Relaxed structures: CoTiO3

In CoTiO3, a fraction x of the Co atoms was replaced by Mg. Every composition used one cell of 10 atoms with 2 of these sites, and the atoms and the lattice relaxed.

CoTiO3 (R-3), spin-polarized, relaxed in PBE (Quantum ESPRESSO):
{"group": "R-3", "cell": {"a": 5.05, "c": 14.002}, "sites": [["Co", "6c", 0, 0, 0.351], ["O", "18f", 0.0145, 0.6988, 0.7535], ["Ti", "6c", 0, 0, 0.145]]}
